Relaxed structures: Ga2NP

One point defect at a time was put into Ga2NP: N vacancy (site 1 of 2); P vacancy (site 1 of 2); Ga vacancy (next to 4 N). The perfect cell has 32 atoms. Its lattice was held, and the atoms relaxed.

A neutral N vacancy (site 1 of 2) in Ga2NP (P3m1), 32-atom cell, relaxed in r2SCAN (VASP):
{"group": "P3m1", "cell": {"a": 7.054, "c": 11.585}, "sites": [["Ga", "1a", 0, 0, 0.5018], ["Ga", "1a", 0, 0, 0.974], ["Ga", "1c", "2/3", "1/3", 0.2143], ["Ga", "1c", "2/3", "1/3", 0.7845], ["Ga", "3d", 0.0005, 0.5003, 0.4986], ["Ga", "3d", 0.0018, 0.5009, 0.0007], ["Ga", "3d", 0.1651, 0.3302, 0.2129], ["Ga", "3d", 0.1762, 0.3523, 0.7876], ["N", "1c", "2/3", "1/3", 0.0444], ["N", "3d", 0.0008, 0.5004, 0.8322], ["N", "3d", 0.1677, 0.3355, 0.0439], ["P", "1a", 0, 0, 0.3003], ["P", "1c", "2/3", "1/3", 0.5809], ["P", "3d", 0.001, 0.5005, 0.2971], ["P", "3d", 0.1675, 0.3349, 0.5834]]}

A neutral N vacancy (site 1 of 2) in Ga2NP (P3m1), 32-atom cell, relaxed in PBEsol (VASP):
{"group": "P3m1", "cell": {"a": 7.021, "c": 11.6}, "sites": [["Ga", "1a", 0, 0, 0.5017], ["Ga", "1a", 0, 0, 0.9747], ["Ga", "1c", "2/3", "1/3", 0.2135], ["Ga", "1c", "2/3", "1/3", 0.7843], ["Ga", "3d", 0.0009, 0.5004, 0.4979], ["Ga", "3d", 0.0011, 0.5006, 0.0004], ["Ga", "3d", 0.1648, 0.3296, 0.2119], ["Ga", "3d", 0.1754, 0.3508, 0.7883], ["N", "1c", "2/3", "1/3", 0.0444], ["N", "3d", 0.0002, 0.5001, 0.8324], ["N", "3d", 0.1672, 0.3345, 0.0435], ["P", "1a", 0, 0, 0.3011], ["P", "1c", "2/3", "1/3", 0.581], ["P", "3d", 0.0013, 0.5006, 0.2971], ["P", "3d", 0.1677, 0.3353, 0.5845]]}

A neutral P vacancy (site 1 of 2) in Ga2NP (P3m1), 32-atom cell, spin-polarized, relaxed in r2SCAN (VASP):
{"group": "P3m1", "cell": {"a": 7.054, "c": 11.585}, "sites": [["Ga", "1a", 0, 0, 0.2052], ["Ga", "1a", 0, 0, 0.8274], ["Ga", "1b", "1/3", "2/3", 0.5035], ["Ga", "1b", "1/3", "2/3", 0.9974], ["Ga", "3d", 0.0006, 0.5003, 0.2175], ["Ga", "3d", 0.0042, 0.5021, 0.7771], ["Ga", "3d", 0.279, 0.1395, 0.5013], ["Ga", "3d", 0.3469, 0.1735, 0.9996], ["N", "1a", 0, 0, 0.0307], ["N", "1b", "1/3", "2/3", 0.8292], ["N", "3d", 0.334, 0.167, 0.8298], ["N", "3d", 0.5005, 0.0009, 0.0456], ["P", "1b", "1/3", "2/3", 0.3], ["P", "3d", 0.3284, 0.1642, 0.2966], ["P", "3d", 0.5048, 0.0097, 0.5743]]}

A neutral P vacancy (site 1 of 2) in Ga2NP (P3m1), 32-atom cell, spin-polarized, relaxed in PBEsol (VASP):
{"group": "P3m1", "cell": {"a": 7.021, "c": 11.6}, "sites": [["Ga", "1a", 0, 0, 0.5053], ["Ga", "1a", 0, 0, 0.9969], ["Ga", "1c", "2/3", "1/3", 0.2039], ["Ga", "1c", "2/3", "1/3", 0.8248], ["Ga", "3d", 0.0126, 0.5063, 0.9995], ["Ga", "3d", 0.1646, 0.3293, 0.7773], ["Ga", "3d", 0.1661, 0.3323, 0.2161], ["Ga", "3d", 0.5292, 0.0584, 0.5017], ["N", "1a", 0, 0, 0.8289], ["N", "1c", "2/3", "1/3", 0.0312], ["N", "3d", 0.0006, 0.5003, 0.8297], ["N", "3d", 0.1669, 0.3339, 0.0454], ["P", "1a", 0, 0, 0.3017], ["P", "3d", 0.1729, 0.3458, 0.5743], ["P", "3d", 0.5025, 0.0049, 0.2979]]}

A neutral Ga vacancy (next to 4 N) in Ga2NP (P3m1), 32-atom cell, spin-polarized, relaxed in r2SCAN (VASP):
{"group": "P3m1", "cell": {"a": 7.054, "c": 11.585}, "sites": [["Ga", "1a", 0, 0, 0.4947], ["Ga", "1c", "2/3", "1/3", 0.2114], ["Ga", "1c", "2/3", "1/3", 0.7889], ["Ga", "3d", 0.0007, 0.5004, 0.499], ["Ga", "3d", 0.0066, 0.5033, 0.999], ["Ga", "3d", 0.1654, 0.3309, 0.7936], ["Ga", "3d", 0.168, 0.336, 0.2057], ["N", "1a", 0, 0, 0.8165], ["N", "1c", "2/3", "1/3", 0.0443], ["N", "3d", 0.1876, 0.3753, 0.0452], ["N", "3d", 0.501, 0.002, 0.8306], ["P", "1a", 0, 0, 0.2924], ["P", "1c", "2/3", "1/3", 0.5833], ["P", "3d", 0.0009, 0.5005, 0.2995], ["P", "3d", 0.1657, 0.3314, 0.5839]]}

A neutral Ga vacancy (next to 4 N) in Ga2NP (P3m1), 32-atom cell, spin-polarized, relaxed in PBEsol (VASP):
{"group": "P3m1", "cell": {"a": 7.021, "c": 11.6}, "sites": [["Ga", "1a", 0, 0, 0.495], ["Ga", "1c", "2/3", "1/3", 0.2096], ["Ga", "1c", "2/3", "1/3", 0.7904], ["Ga", "3d", 0.0009, 0.5005, 0.4976], ["Ga", "3d", 0.0064, 0.5032, 0.9985], ["Ga", "3d", 0.1621, 0.3241, 0.7966], ["Ga", "3d", 0.168, 0.336, 0.2033], ["N", "1a", 0, 0, 0.8178], ["N", "1c", "2/3", "1/3", 0.0438], ["N", "3d", 0.1871, 0.3743, 0.0445], ["N", "3d", 0.5014, 0.0028, 0.8307], ["P", "1a", 0, 0, 0.2933], ["P", "1c", "2/3", "1/3", 0.5842], ["P", "3d", 0.0005, 0.5002, 0.299], ["P", "3d", 0.1662, 0.3323, 0.5855]]}
